Relaxed structures: Mo4S3Se5

In Mo4S3Se5, every Mo atom was replaced by Zr, Sn or W. Each began in the structure of Mo4S3Se5, and the atoms and the lattice relaxed within its symmetry.

Zr4S3Se5 (P3m1), relaxed in PBE+D3(BJ) (GPAW):
{"group": "P3m1", "cell": {"a": 3.613, "c": 24.466}, "sites": [["S", "1a", 0, 0, 0.0652], ["S", "1a", 0, 0, 0.1913], ["S", "1c", "2/3", "1/3", 0.3038], ["Se", "1a", 0, 0, 0.5541], ["Se", "1a", 0, 0, 0.6926], ["Se", "1c", "2/3", "1/3", 0.4356], ["Se", "1c", "2/3", "1/3", 0.8113], ["Se", "1c", "2/3", "1/3", 0.9497], ["Zr", "1a", 0, 0, 0.3644], ["Zr", "1a", 0, 0, 0.8806], ["Zr", "1c", "2/3", "1/3", 0.1283], ["Zr", "1c", "2/3", "1/3", 0.6232]]}

W4S3Se5 (P3m1), relaxed in PBE+D3(BJ) (GPAW):
{"group": "P3m1", "cell": {"a": 3.229, "c": 25.093}, "sites": [["S", "1a", 0, 0, 0.0658], ["S", "1a", 0, 0, 0.1893], ["S", "1c", "2/3", "1/3", 0.3055], ["Se", "1a", 0, 0, 0.5557], ["Se", "1a", 0, 0, 0.6915], ["Se", "1c", "2/3", "1/3", 0.4351], ["Se", "1c", "2/3", "1/3", 0.8118], ["Se", "1c", "2/3", "1/3", 0.9476], ["W", "1a", 0, 0, 0.3668], ["W", "1a", 0, 0, 0.8797], ["W", "1c", "2/3", "1/3", 0.1276], ["W", "1c", "2/3", "1/3", 0.6236]]}

Sn4S3Se5 (P3m1), held on the lattice of Mo4S3Se5, relaxed in PBE+D3(BJ) (GPAW):
{"group": "P3m1", "cell": {"a": 3.226, "c": 24.967}, "sites": [["S", "1a", 0, 0, 0.0613], ["S", "1a", 0, 0, 0.1968], ["S", "1c", "2/3", "1/3", 0.2939], ["Se", "1a", 0, 0, 0.5318], ["Se", "1a", 0, 0, 0.7074], ["Se", "1c", "2/3", "1/3", 0.4527], ["Se", "1c", "2/3", "1/3", 0.7935], ["Se", "1c", "2/3", "1/3", 0.967], ["Sn", "1a", 0, 0, 0.3605], ["Sn", "1a", 0, 0, 0.8834], ["Sn", "1c", "2/3", "1/3", 0.1298], ["Sn", "1c", "2/3", "1/3", 0.6218]]}
